Relaxed structures: HfTi3Si2Ge2

In HfTi3Si2Ge2 at 3 GPa, every Ti atom was replaced by Ni or Ta. Each began in the structure of HfTi3Si2Ge2, and the atoms and the lattice relaxed at 3 GPa within its symmetry.

HfNi3Si2Ge2 (Pm), at 3 GPa, relaxed in PBEsol (GPAW):
{"group": "Pm", "cell": {"a": 5.602, "b": 3.749, "c": 5.841, "beta": 113.64}, "sites": [["Ge", "1a", 0.5943, 0, 0.822], ["Ge", "1b", 0.9839, 0.5, 0.1456], ["Hf", "1b", 0.4879, 0.5, 0.1028], ["Ni", "1a", 0.0733, 0, 0.9108], ["Ni", "1a", 0.7448, 0, 0.4947], ["Ni", "1b", 0.3861, 0.5, 0.5604], ["Si", "1a", 0.314, 0, 0.3291], ["Si", "1b", 0.0095, 0.5, 0.6347]]}

HfTa3Si2Ge2 (Pm), at 3 GPa, relaxed in PBEsol (GPAW):
{"group": "Pm", "cell": {"a": 5.036, "b": 3.893, "c": 6.467, "beta": 90.65}, "sites": [["Ge", "1a", 0.5538, 0, 0.7916], ["Ge", "1b", 0.0533, 0.5, 0.2064], ["Hf", "1b", 0.5634, 0.5, 0.0758], ["Si", "1a", 0.3414, 0, 0.3032], ["Si", "1b", 0.8506, 0.5, 0.6999], ["Ta", "1a", 0.0667, 0, 0.924], ["Ta", "1a", 0.83, 0, 0.4286], ["Ta", "1b", 0.3347, 0.5, 0.5706]]}
